Relaxed structures from a DFT study of interstitial B in HfO2 (P21/c)

They can include metastable forms and reference structures, such as a clean host or a free molecule. Learned potentials proposed many of the starting structures, and made any amorphous part.

A periodic cell (BHf24O48, charge +2, net moment 1 μB), relaxed in HSE06:
73
Lattice="5.9776 -5.1817 -5.2301 5.9776 5.1817 -5.2301 3.3847 0 10.4407" pbc="T T T"
O 8.426 0.825 -7.011
Hf 10.117 -0.232 -6.723
Hf 7.297 2.375 -6.316
O 8.993 -1.75 -5.979
O 10.852 1.255 -5.345
O 6.241 -1.285 -5.128
O 11.354 -1.23 -5.125
O 6.192 3.926 -5.095
O 8.21 -3.76 -4.494
O 8.044 1.759 -4.387
Hf 9.838 2.692 -4.205
Hf 9.887 -2.29 -4.137
Hf 6.874 0.199 -3.709
Hf 12.047 0.222 -3.708
Hf 6.57 -4.99 -3.617
O 8.585 -0.93 -3.428
O 10.444 1.3 -2.752
O 5.194 -3.824 -2.699
O 5.323 1.333 -2.733
O 5.802 -1.34 -2.525
O 10.937 -1.339 -2.523
O 5.762 3.85 -2.489
O 7.584 -4.317 -1.896
O 7.633 0.848 -1.827
O 2.503 0.898 -1.828
O 12.753 0.884 -1.823
Hf 4.223 -0.207 -1.526
Hf 9.348 -0.221 -1.539
Hf 14.448 -0.223 -1.544
Hf 6.454 -2.78 -1.102
Hf 6.485 2.355 -1.112
O 3.081 -1.801 -0.861
O 8.178 3.48 -0.887
O 8.176 -1.733 -0.827
O 4.926 1.303 -0.122
O 9.988 1.262 -0.145
O 5.391 -1.267 0.098
O 10.477 -1.254 0.089
B 2.957 0.259 0.681
O 7.199 -3.465 0.765
O 7.208 1.727 0.777
O 12.283 1.732 0.783
Hf 8.905 -2.369 1.061
Hf 8.924 2.797 1.065
Hf 6.045 0.21 1.503
Hf 11.122 0.219 1.494
O 2.633 -0.717 1.582
O 7.729 -0.879 1.796
O 12.849 -0.872 1.805
O 7.757 4.307 1.795
O 4.407 1.321 2.45
O 9.542 -3.842 2.491
O 9.549 1.336 2.472
O 4.824 -1.342 2.691
O 10.039 -1.341 2.697
O 10.048 3.848 2.727
O 6.732 0.86 3.391
Hf 3.376 -0.168 3.74
Hf 8.469 -0.206 3.68
Hf 5.569 -2.8 4.116
Hf 10.648 -2.786 4.059
Hf 5.593 2.379 4.127
O 7.283 -1.702 4.406
O 7.298 3.448 4.403
O 9.155 -3.907 5.145
O 9.121 1.242 5.103
O 3.998 1.256 5.095
O 4.492 -1.245 5.324
O 6.295 1.72 6.008
Hf 7.993 -2.328 6.291
Hf 8.005 2.756 6.293
Hf 5.135 0.207 6.75
O 6.857 -0.841 7.023

A periodic cell (BHf24O48, charge +1), relaxed in HSE06:
73
Lattice="5.9776 -5.1817 -5.2301 5.9776 5.1817 -5.2301 3.3847 0 10.4407" pbc="T T T"
O 8.396 0.768 -7.003
Hf 10.126 -0.228 -6.717
Hf 7.302 2.355 -6.328
O 8.991 -1.765 -5.982
O 10.854 1.259 -5.342
O 6.235 -1.284 -5.123
O 11.343 -1.218 -5.122
O 6.192 3.928 -5.103
O 8.041 1.756 -4.408
Hf 9.875 -2.319 -4.151
Hf 9.818 2.779 -4.247
Hf 6.865 0.204 -3.706
Hf 12.024 0.243 -3.715
Hf 6.585 -4.972 -3.626
O 8.583 -0.935 -3.44
O 10.44 1.345 -2.769
O 5.186 -3.817 -2.695
O 5.329 1.346 -2.734
O 5.806 -1.329 -2.524
O 10.932 -1.33 -2.529
O 5.756 3.863 -2.485
O 7.581 -4.303 -1.88
O 2.487 0.901 -1.826
O 7.65 0.861 -1.842
O 12.742 0.892 -1.818
Hf 9.352 -0.217 -1.554
Hf 14.441 -0.22 -1.546
Hf 4.186 -0.192 -1.418
Hf 6.449 -2.769 -1.114
Hf 6.502 2.369 -1.128
O 3.132 -1.929 -0.962
O 8.184 3.498 -0.853
O 8.197 -1.732 -0.838
O 9.99 1.265 -0.155
O 4.999 1.364 -0.143
O 5.49 -1.298 0.084
O 10.483 -1.249 0.089
B 3.012 0.109 0.713
O 2.267 1.333 0.748
O 7.212 -3.471 0.764
O 7.233 1.72 0.776
O 12.273 1.741 0.794
Hf 8.9 -2.364 1.058
Hf 8.919 2.806 1.07
Hf 6.014 0.217 1.482
Hf 11.127 0.214 1.491
O 2.515 -0.782 1.686
O 7.72 -0.877 1.794
O 12.852 -0.87 1.798
O 7.746 4.313 1.801
O 9.536 -3.844 2.493
O 4.414 1.338 2.467
O 9.552 1.334 2.467
O 10.03 -1.354 2.698
O 4.83 -1.307 2.681
O 10.045 3.849 2.728
O 6.735 0.87 3.381
Hf 3.36 -0.16 3.738
Hf 8.459 -0.209 3.67
Hf 5.558 -2.788 4.111
Hf 10.644 -2.798 4.075
Hf 5.59 2.382 4.122
O 7.273 -1.692 4.416
O 7.295 3.452 4.401
O 9.145 -3.898 5.145
O 9.109 1.237 5.097
O 4.002 1.261 5.098
O 4.498 -1.239 5.322
O 6.298 1.727 6.005
Hf 7.981 -2.305 6.319
Hf 8.015 2.761 6.295
Hf 5.144 0.212 6.753
O 6.856 -0.821 7.038

A periodic cell (BHf24O48, net moment 1 μB), relaxed in HSE06:
73
Lattice="5.9776 -5.1817 -5.2301 5.9776 5.1817 -5.2301 3.3847 0 10.4407" pbc="T T T"
O 8.39 0.745 -7
Hf 10.154 -0.222 -6.729
Hf 7.277 -2.792 -6.345
Hf 7.317 2.355 -6.326
O 9.005 -1.744 -5.979
O 10.863 1.248 -5.335
O 6.236 -1.291 -5.112
O 11.362 -1.223 -5.128
O 6.146 3.87 -5.112
O 8.282 -3.714 -4.392
O 8.034 1.784 -4.405
Hf 9.866 -2.324 -4.138
Hf 6.659 -5.013 -3.674
Hf 6.862 0.207 -3.702
Hf 12.015 0.248 -3.717
O 8.597 -0.898 -3.439
O 10.439 1.366 -2.764
O 5.203 -3.824 -2.709
O 5.329 1.338 -2.737
O 5.809 -1.327 -2.527
O 10.931 -1.307 -2.523
O 5.746 3.845 -2.489
O 2.521 0.985 -1.894
O 7.573 -4.317 -1.843
O 7.648 0.869 -1.839
O 12.742 0.894 -1.82
Hf 9.347 -0.21 -1.552
Hf 14.444 -0.224 -1.542
Hf 4.133 -0.202 -1.414
Hf 6.435 -2.779 -1.124
Hf 6.481 2.367 -1.126
O 3.199 -2.016 -1.014
O 8.192 -1.732 -0.843
O 8.185 3.481 -0.846
O 4.988 1.343 -0.136
O 9.992 1.264 -0.149
O 5.478 -1.291 0.085
O 10.476 -1.252 0.093
B 2.854 0.092 0.607
O 7.205 -3.462 0.771
O 7.228 1.72 0.782
O 12.278 1.731 0.795
Hf 3.835 -2.369 0.986
Hf 8.893 -2.365 1.06
Hf 8.912 2.806 1.068
Hf 5.992 0.219 1.489
Hf 11.127 0.209 1.499
O 7.72 -0.872 1.792
O 12.839 -0.885 1.796
O 2.544 -0.781 1.756
O 7.748 4.318 1.798
O 9.533 -3.846 2.493
O 9.557 1.339 2.471
O 4.448 1.365 2.505
O 10.027 -1.357 2.704
O 4.859 -1.296 2.688
O 10.054 3.857 2.733
O 6.753 0.873 3.38
Hf 3.346 -0.164 3.727
Hf 8.459 -0.215 3.672
Hf 5.563 -2.785 4.116
Hf 5.582 2.378 4.116
O 7.282 -1.701 4.421
O 7.274 3.462 4.394
O 9.157 -3.918 5.121
O 9.118 1.22 5.096
O 3.994 1.264 5.107
O 4.496 -1.244 5.321
O 6.306 1.703 5.969
Hf 7.997 -2.318 6.335
Hf 8.009 2.754 6.299
Hf 5.136 0.223 6.742
O 6.838 -0.838 7.035

A periodic cell (BHf24O48, charge -1), relaxed in HSE06:
73
Lattice="5.9776 -5.1817 -5.2301 5.9776 5.1817 -5.2301 3.3847 0 10.4407" pbc="T T T"
O 8.471 0.856 -7.075
Hf 10.182 -0.233 -6.76
Hf 7.301 -2.825 -6.324
Hf 7.302 2.335 -6.296
O 9.01 -1.747 -6.056
O 10.849 1.203 -5.345
O 6.187 -1.285 -5.116
O 11.305 -1.304 -5.128
O 6.226 3.904 -5.103
O 8.036 1.597 -4.461
O 7.993 -3.416 -4.425
Hf 9.764 -2.401 -4.16
Hf 9.673 2.761 -3.998
Hf 6.84 0.142 -3.68
Hf 11.984 0.175 -3.727
O 8.595 -0.892 -3.439
O 5.271 1.301 -2.756
O 5.266 -3.886 -2.744
O 10.467 1.235 -2.748
O 5.724 -1.421 -2.53
O 10.898 -1.369 -2.516
O 5.734 3.837 -2.514
B 8.489 2.909 -1.92
O 7.61 -4.34 -1.835
O 2.485 0.834 -1.802
O 12.732 0.865 -1.827
O 7.402 0.501 -1.667
Hf 4.196 -0.3 -1.497
Hf 9.273 -0.269 -1.532
Hf 14.428 -0.222 -1.545
Hf 6.394 2.316 -1.151
Hf 6.415 -2.853 -1.085
O 8.217 -1.874 -0.847
O 3.012 -1.762 -0.758
O 8.024 3.618 -0.794
O 9.897 1.257 -0.156
O 4.811 1.18 -0.117
O 5.365 -1.312 0.085
O 10.465 -1.264 0.089
O 12.241 1.698 0.746
O 7.184 -3.493 0.804
O 7.19 1.757 0.753
Hf 8.902 -2.418 1.059
Hf 8.916 2.778 1.127
Hf 6.038 0.186 1.438
Hf 0.878 0.222 1.522
Hf 11.111 0.188 1.495
O 7.792 -0.846 1.727
O 2.69 -0.683 1.685
O 12.809 -0.897 1.773
O 7.729 4.275 1.807
O 9.548 -3.878 2.477
O 4.48 1.342 2.474
O 9.551 1.322 2.48
O 10.035 -1.359 2.718
O 5.137 -1.271 2.657
O 10.03 3.82 2.721
O 6.781 0.887 3.362
Hf 3.471 -0.172 3.599
Hf 8.447 -0.242 3.675
Hf 5.49 -2.8 4.078
Hf 5.598 2.366 4.114
O 7.263 -1.731 4.393
O 7.299 3.451 4.412
O 9.101 -3.946 5.091
O 4.057 1.237 5.106
O 9.093 1.231 5.083
O 4.461 -1.286 5.321
O 6.33 1.691 6.016
Hf 7.989 -2.412 6.274
Hf 8.04 2.788 6.3
Hf 5.144 0.196 6.743
O 6.819 -0.926 7.033

A periodic cell (BHf24O48, charge +3), relaxed in DD-RSH-CAM:
73
Lattice="5.9776 -5.1817 -5.2301 5.9776 5.1817 -5.2301 3.3847 0 10.4407" pbc="T T T"
O 8.451 0.857 -7.018
Hf 10.177 -0.184 -6.782
Hf 7.328 -2.787 -6.367
Hf 7.298 2.384 -6.294
O 9.022 -1.691 -5.998
O 10.866 1.246 -5.333
O 11.362 -1.265 -5.158
O 6.24 -1.264 -5.128
O 6.213 3.93 -5.106
O 8.234 -3.571 -4.353
O 8.011 1.826 -4.342
Hf 9.832 2.716 -4.198
Hf 9.813 -2.118 -4.137
Hf 6.739 -4.992 -3.688
Hf 6.84 0.233 -3.682
Hf 12.066 0.238 -3.698
O 8.595 -0.78 -3.43
O 5.291 -3.847 -2.74
O 10.463 1.313 -2.729
O 5.296 1.347 -2.625
O 10.912 -1.353 -2.508
O 5.796 -1.35 -2.543
O 5.813 3.866 -2.535
O 7.588 -4.411 -1.827
O 2.489 0.847 -1.815
O 7.603 0.842 -1.789
O 12.776 0.884 -1.841
Hf 4.191 -0.306 -1.593
Hf 9.337 -0.19 -1.506
Hf 14.483 -0.21 -1.549
Hf 6.489 -2.812 -1.107
Hf 6.52 2.416 -1.136
O 8.202 3.407 -0.915
O 3.09 -1.813 -0.846
O 8.207 -1.754 -0.842
O 9.975 1.259 -0.105
O 5.426 -1.325 0.08
O 10.485 -1.249 0.112
O 4.408 0.958 0.127
O 7.032 1.722 0.735
O 7.228 -3.476 0.764
O 12.31 1.698 0.765
Hf 8.93 -2.386 1.064
Hf 8.889 2.759 1.094
B 3.369 0.712 1.151
O 2.822 -0.56 1.507
Hf 6.063 0.115 1.537
Hf 11.128 0.217 1.527
O 7.754 -0.876 1.799
O 12.846 -0.872 1.817
O 7.744 4.279 1.798
O 4.163 1.251 2.331
O 9.568 -3.851 2.477
O 9.521 1.324 2.498
O 4.864 -1.338 2.721
O 10.032 -1.345 2.722
O 10.034 3.828 2.722
O 6.656 0.864 3.377
Hf 8.472 -0.211 3.707
Hf 3.376 -0.201 3.784
Hf 5.58 -2.819 4.14
Hf 5.643 2.436 4.196
O 7.285 -1.709 4.405
O 7.322 3.471 4.443
O 9.224 -3.906 5.125
O 9.112 1.249 5.141
O 4.05 1.255 5.076
O 4.44 -1.274 5.36
O 6.323 1.734 6.038
Hf 8.036 -2.368 6.265
Hf 8.036 2.79 6.328
Hf 5.144 0.199 6.748
O 6.853 -0.884 6.995

A periodic cell (BHf24O48, charge +2, net moment 1 μB), relaxed in DD-RSH-CAM:
73
Lattice="5.9776 -5.1817 -5.2301 5.9776 5.1817 -5.2301 3.3847 0 10.4407" pbc="T T T"
O 8.429 0.828 -7.022
Hf 10.113 -0.232 -6.722
Hf 7.302 2.375 -6.32
O 8.986 -1.743 -5.958
O 10.863 1.256 -5.346
O 6.23 -1.286 -5.126
O 11.341 -1.234 -5.119
O 6.178 3.922 -5.092
O 8.223 -3.777 -4.493
O 8.051 1.746 -4.406
Hf 9.838 2.691 -4.213
Hf 9.887 -2.294 -4.131
Hf 6.877 0.197 -3.709
Hf 12.048 0.221 -3.706
Hf 6.568 -4.994 -3.615
O 8.58 -0.938 -3.413
O 10.457 1.302 -2.755
O 5.2 -3.829 -2.7
O 5.331 1.328 -2.736
O 5.789 -1.336 -2.521
O 10.924 -1.337 -2.518
O 5.751 3.855 -2.485
O 7.589 -4.307 -1.91
O 2.509 0.91 -1.839
O 7.641 0.861 -1.845
O 12.763 0.9 -1.841
Hf 4.221 -0.205 -1.523
Hf 9.343 -0.217 -1.538
Hf 14.444 -0.224 -1.543
Hf 6.458 -2.779 -1.102
Hf 6.488 2.357 -1.116
O 3.083 -1.805 -0.857
O 8.173 3.494 -0.877
O 8.167 -1.716 -0.809
O 10 1.265 -0.151
O 4.943 1.306 -0.126
O 5.387 -1.274 0.099
O 10.465 -1.256 0.094
O 7.209 -3.481 0.748
B 2.939 0.255 0.69
O 7.22 1.713 0.756
O 12.292 1.718 0.768
Hf 8.901 -2.369 1.063
Hf 8.921 2.795 1.063
Hf 6.046 0.211 1.5
Hf 11.127 0.216 1.494
O 2.631 -0.711 1.574
O 7.718 -0.893 1.812
O 12.838 -0.889 1.823
O 7.749 4.292 1.811
O 4.422 1.318 2.449
O 9.555 -3.844 2.491
O 9.562 1.333 2.464
O 4.812 -1.338 2.693
O 10.026 -1.34 2.701
O 10.037 3.852 2.732
O 6.744 0.879 3.371
Hf 3.372 -0.162 3.742
Hf 8.465 -0.202 3.677
Hf 5.571 -2.797 4.116
Hf 10.652 -2.781 4.058
Hf 5.595 2.381 4.129
O 7.273 -1.686 4.423
O 7.287 3.463 4.422
O 9.169 -3.903 5.147
O 9.132 1.244 5.097
O 4.008 1.261 5.091
O 4.48 -1.246 5.329
O 6.304 1.704 5.992
Hf 7.99 -2.326 6.29
Hf 8.003 2.754 6.292
Hf 5.138 0.206 6.753
O 6.851 -0.851 7.039

A periodic cell (BHf24O48, charge +1), relaxed in DD-RSH-CAM:
73
Lattice="5.9776 -5.1817 -5.2301 5.9776 5.1817 -5.2301 3.3847 0 10.4407" pbc="T T T"
O 8.404 0.778 -7.016
Hf 10.123 -0.226 -6.717
Hf 7.305 2.353 -6.326
O 8.985 -1.758 -5.966
O 10.861 1.262 -5.344
O 6.225 -1.286 -5.119
O 11.329 -1.216 -5.114
O 6.18 3.924 -5.099
O 8.048 1.744 -4.419
Hf 9.814 2.775 -4.247
Hf 9.871 -2.316 -4.148
Hf 6.867 0.2 -3.705
Hf 12.026 0.244 -3.714
Hf 6.589 -4.975 -3.626
O 8.578 -0.942 -3.423
O 10.45 1.343 -2.771
O 5.196 -3.824 -2.698
O 5.339 1.346 -2.741
O 5.799 -1.329 -2.52
O 10.92 -1.328 -2.525
O 5.75 3.869 -2.48
O 7.585 -4.29 -1.892
O 7.657 0.873 -1.855
O 2.494 0.913 -1.84
O 12.752 0.902 -1.832
Hf 9.348 -0.215 -1.553
Hf 14.44 -0.223 -1.546
Hf 4.184 -0.192 -1.418
Hf 6.45 -2.768 -1.109
Hf 6.502 2.37 -1.131
O 3.127 -1.925 -0.948
O 8.185 -1.717 -0.818
O 8.176 3.511 -0.844
O 10.001 1.266 -0.157
O 5.012 1.367 -0.147
O 5.478 -1.302 0.086
O 10.473 -1.252 0.093
B 3.005 0.127 0.707
O 2.268 1.333 0.75
O 7.221 -3.485 0.75
O 7.246 1.709 0.759
O 12.282 1.73 0.781
Hf 8.898 -2.367 1.059
Hf 8.918 2.806 1.068
Hf 6.019 0.217 1.481
Hf 11.131 0.211 1.492
O 2.518 -0.768 1.674
O 7.71 -0.891 1.81
O 12.842 -0.886 1.814
O 7.736 4.301 1.815
O 9.547 -3.847 2.492
O 4.426 1.337 2.457
O 9.561 1.33 2.462
O 10.021 -1.354 2.703
O 4.819 -1.308 2.683
O 10.036 3.849 2.73
O 6.744 0.882 3.365
Hf 3.355 -0.156 3.731
Hf 8.455 -0.21 3.67
Hf 5.562 -2.788 4.114
Hf 10.647 -2.797 4.076
Hf 5.591 2.382 4.122
O 7.266 -1.683 4.43
O 7.284 3.461 4.414
O 9.16 -3.901 5.146
O 9.117 1.237 5.093
O 4.009 1.262 5.09
O 4.487 -1.241 5.325
O 6.307 1.713 5.988
Hf 7.981 -2.307 6.318
Hf 8.013 2.761 6.295
Hf 5.151 0.209 6.756
O 6.85 -0.836 7.049

A periodic cell (BHf24O48, net moment 1 μB), relaxed in DD-RSH-CAM:
73
Lattice="5.9776 -5.1817 -5.2301 5.9776 5.1817 -5.2301 3.3847 0 10.4407" pbc="T T T"
O 8.404 0.763 -7.02
Hf 10.153 -0.222 -6.728
Hf 7.28 -2.79 -6.346
Hf 7.319 2.351 -6.327
O 8.994 -1.729 -5.962
O 10.871 1.252 -5.338
O 6.222 -1.295 -5.106
O 11.349 -1.223 -5.121
O 6.128 3.864 -5.105
O 8.285 -3.712 -4.388
O 8.039 1.769 -4.417
Hf 9.813 2.803 -4.242
Hf 9.862 -2.323 -4.135
Hf 6.661 -5.016 -3.674
Hf 6.865 0.203 -3.702
Hf 12.019 0.246 -3.718
O 8.591 -0.907 -3.42
O 10.454 1.363 -2.768
O 5.207 -3.827 -2.712
O 5.344 1.341 -2.746
O 5.797 -1.324 -2.521
O 10.918 -1.305 -2.517
O 5.741 3.852 -2.485
O 7.577 -4.306 -1.853
O 7.655 0.882 -1.854
O 2.532 1.004 -1.911
O 12.756 0.91 -1.839
Hf 9.341 -0.21 -1.549
Hf 14.442 -0.226 -1.541
Hf 4.126 -0.198 -1.412
Hf 6.436 -2.776 -1.122
Hf 6.484 2.368 -1.129
O 3.19 -2.005 -0.989
O 8.179 -1.714 -0.822
O 8.177 3.495 -0.836
O 10.005 1.266 -0.157
O 5.001 1.345 -0.139
O 5.466 -1.297 0.091
O 10.463 -1.256 0.101
B 2.844 0.109 0.605
O 7.215 -3.479 0.755
O 7.244 1.701 0.759
O 12.291 1.712 0.776
Hf 8.889 -2.37 1.062
Hf 8.911 2.803 1.066
Hf 6 0.217 1.488
Hf 11.132 0.206 1.497
O 2.556 -0.765 1.744
O 7.71 -0.891 1.81
O 12.825 -0.908 1.817
O 7.738 4.298 1.815
O 9.547 -3.852 2.486
O 9.568 1.334 2.462
O 4.464 1.365 2.498
O 10.015 -1.358 2.712
O 4.849 -1.293 2.692
O 10.044 3.856 2.74
O 6.767 0.892 3.358
Hf 3.34 -0.159 3.724
Hf 8.455 -0.215 3.674
Hf 5.568 -2.785 4.114
Hf 5.585 2.378 4.113
O 7.269 -1.681 4.441
O 7.258 3.481 4.413
O 9.169 -3.918 5.116
O 9.129 1.219 5.088
O 4.003 1.266 5.097
O 4.484 -1.247 5.326
O 6.319 1.679 5.946
Hf 7.994 -2.32 6.338
Hf 8.003 2.752 6.299
Hf 5.141 0.22 6.741
O 6.825 -0.857 7.056

A periodic cell (BHf24O48, charge -1), relaxed in DD-RSH-CAM:
73
Lattice="5.9776 -5.1817 -5.2301 5.9776 5.1817 -5.2301 3.3847 0 10.4407" pbc="T T T"
O 8.479 0.866 -7.086
Hf 10.18 -0.233 -6.76
Hf 7.302 -2.825 -6.322
Hf 7.306 2.337 -6.296
O 9.002 -1.737 -6.043
O 10.863 1.202 -5.352
O 6.178 -1.285 -5.112
O 11.294 -1.306 -5.123
O 6.215 3.901 -5.101
O 8.047 1.593 -4.469
O 8 -3.426 -4.438
Hf 9.761 -2.403 -4.159
Hf 9.679 2.765 -4.002
Hf 6.845 0.143 -3.678
Hf 11.986 0.173 -3.727
O 8.59 -0.901 -3.428
O 10.476 1.238 -2.754
O 5.279 1.302 -2.76
O 5.273 -3.888 -2.747
O 5.712 -1.42 -2.528
O 10.888 -1.368 -2.511
O 5.725 3.84 -2.511
B 8.489 2.905 -1.914
O 7.616 -4.328 -1.849
O 2.492 0.844 -1.815
O 12.74 0.876 -1.843
O 7.4 0.497 -1.675
Hf 4.195 -0.298 -1.498
Hf 9.27 -0.269 -1.532
Hf 14.427 -0.221 -1.547
Hf 6.42 -2.851 -1.088
Hf 6.39 2.316 -1.149
O 8.21 -1.863 -0.833
O 8.022 3.619 -0.792
O 3.007 -1.752 -0.745
O 9.907 1.258 -0.16
O 4.819 1.178 -0.116
O 5.357 -1.316 0.087
O 10.456 -1.265 0.095
O 7.196 1.746 0.74
O 12.247 1.687 0.732
O 7.191 -3.505 0.79
Hf 8.899 -2.42 1.058
Hf 8.912 2.776 1.124
Hf 6.04 0.184 1.443
Hf 0.88 0.222 1.521
Hf 11.114 0.188 1.496
O 7.784 -0.857 1.742
O 2.683 -0.692 1.697
O 12.8 -0.909 1.788
O 7.72 4.263 1.818
O 9.558 -3.879 2.472
O 4.488 1.34 2.474
O 9.56 1.321 2.475
O 10.026 -1.357 2.724
O 5.13 -1.261 2.659
O 10.02 3.821 2.723
O 6.79 0.9 3.35
Hf 3.468 -0.17 3.601
Hf 8.444 -0.239 3.676
Hf 5.494 -2.797 4.076
Hf 5.6 2.368 4.115
O 7.256 -1.719 4.406
O 7.29 3.464 4.426
O 9.108 -3.945 5.086
O 4.066 1.24 5.102
O 9.104 1.234 5.079
O 4.454 -1.287 5.326
O 6.338 1.68 6.001
Hf 7.988 -2.414 6.274
Hf 8.036 2.786 6.299
Hf 5.147 0.194 6.742
O 6.811 -0.937 7.046

A periodic cell (BHf24O48, net moment 1 μB), relaxed in HSE06:
73
Lattice="5.9776 -5.1817 -5.2301 5.9776 5.1817 -5.2301 3.3847 0 10.4407" pbc="T T T"
O 8.467 0.887 -7.09
Hf 10.17 -0.164 -6.76
Hf 7.31 -2.8 -6.33
Hf 7.297 2.368 -6.317
O 9.022 -1.706 -6.033
O 10.874 1.253 -5.356
O 11.291 -1.253 -5.107
O 6.21 -1.234 -5.125
O 6.238 3.916 -5.096
O 8.067 1.605 -4.513
O 7.958 -3.337 -4.389
Hf 9.722 -2.369 -4.117
Hf 9.678 2.793 -4.032
Hf 6.845 0.202 -3.733
Hf 12.026 0.224 -3.745
O 8.573 -0.847 -3.367
O 10.533 1.248 -2.754
O 5.302 -3.811 -2.732
O 5.34 1.327 -2.708
O 10.93 -1.368 -2.516
O 5.804 -1.299 -2.5
O 5.714 3.903 -2.501
B 8.399 2.499 -2.011
O 7.601 -4.375 -1.793
O 2.484 0.859 -1.803
O 12.774 0.871 -1.836
O 7.849 1.123 -1.78
Hf 14.458 -0.215 -1.55
Hf 4.18 -0.273 -1.494
Hf 9.434 -0.267 -1.526
Hf 6.43 -2.798 -1.09
Hf 6.227 2.423 -1.062
O 8.089 3.372 -0.863
O 3.021 -1.753 -0.794
O 8.165 -1.692 -0.827
O 4.77 1.234 -0.097
O 9.993 1.226 -0.113
O 5.377 -1.263 0.085
O 10.499 -1.284 0.09
O 7.216 -3.46 0.773
O 7.141 1.726 0.769
O 12.298 1.718 0.762
Hf 8.915 -2.381 1.06
Hf 8.891 2.754 1.108
Hf 0.907 0.236 1.516
Hf 6.003 0.189 1.487
Hf 11.127 0.213 1.498
O 2.767 -0.575 1.598
O 7.76 -0.859 1.769
O 12.82 -0.871 1.776
O 7.753 4.292 1.766
O 9.56 -3.856 2.463
O 4.453 1.343 2.507
O 9.539 1.327 2.488
O 5.046 -1.299 2.696
O 10.043 -1.339 2.705
O 10.042 3.835 2.702
O 6.773 0.87 3.383
Hf 3.403 -0.222 3.598
Hf 8.461 -0.226 3.672
Hf 5.56 -2.81 4.101
Hf 5.605 2.343 4.125
O 7.287 -1.718 4.404
O 7.316 3.454 4.41
O 9.125 -3.931 5.083
O 4.03 1.224 5.078
O 9.102 1.255 5.105
O 4.427 -1.295 5.3
O 6.332 1.696 6.022
Hf 8.027 -2.377 6.284
Hf 8.034 2.815 6.3
Hf 5.13 0.195 6.728
O 6.85 -0.89 7.033

A periodic cell (BHf24O48, net moment 1 μB), relaxed in DD-RSH-CAM:
73
Lattice="5.9776 -5.1817 -5.2301 5.9776 5.1817 -5.2301 3.3847 0 10.4407" pbc="T T T"
O 8.48 0.912 -7.114
Hf 10.164 -0.161 -6.76
Hf 7.316 -2.797 -6.332
Hf 7.302 2.37 -6.316
O 9.01 -1.685 -6.013
O 10.887 1.249 -5.362
O 11.285 -1.261 -5.103
O 6.198 -1.234 -5.116
O 6.228 3.916 -5.091
O 8.076 1.588 -4.527
O 7.969 -3.353 -4.406
Hf 9.72 -2.369 -4.119
Hf 9.672 2.789 -4.03
Hf 6.847 0.199 -3.734
Hf 12.032 0.222 -3.748
O 8.563 -0.863 -3.35
O 10.547 1.244 -2.757
O 5.313 -3.809 -2.741
O 5.349 1.325 -2.714
O 10.916 -1.368 -2.509
O 5.792 -1.298 -2.494
O 5.696 3.908 -2.492
B 8.387 2.479 -2.021
O 12.79 0.889 -1.859
O 7.607 -4.356 -1.803
O 2.496 0.879 -1.822
O 7.85 1.117 -1.784
Hf 14.456 -0.211 -1.551
Hf 4.178 -0.269 -1.49
Hf 9.431 -0.264 -1.522
Hf 6.431 -2.795 -1.087
Hf 6.229 2.426 -1.064
O 8.104 3.353 -0.879
O 3.01 -1.735 -0.775
O 8.161 -1.685 -0.81
O 4.777 1.238 -0.101
O 10.008 1.229 -0.119
O 5.368 -1.263 0.089
O 10.486 -1.286 0.094
O 12.311 1.7 0.741
O 7.223 -3.469 0.761
O 7.144 1.716 0.756
Hf 8.909 -2.379 1.064
Hf 8.886 2.752 1.105
Hf 0.91 0.234 1.516
Hf 6.003 0.184 1.488
Hf 11.131 0.211 1.494
O 2.753 -0.59 1.626
O 7.745 -0.876 1.79
O 12.803 -0.89 1.795
O 7.745 4.277 1.775
O 9.574 -3.857 2.455
O 4.461 1.34 2.505
O 9.548 1.326 2.477
O 5.031 -1.292 2.707
O 10.031 -1.334 2.715
O 10.03 3.837 2.709
O 6.782 0.888 3.366
Hf 3.399 -0.208 3.601
Hf 8.457 -0.219 3.674
Hf 5.57 -2.81 4.099
Hf 5.611 2.346 4.126
O 7.279 -1.701 4.42
O 7.309 3.471 4.425
O 9.137 -3.926 5.075
O 4.044 1.229 5.075
O 9.114 1.26 5.098
O 4.418 -1.296 5.304
O 6.345 1.682 6.004
Hf 8.022 -2.376 6.285
Hf 8.033 2.818 6.303
Hf 5.136 0.193 6.727
O 6.836 -0.912 7.054
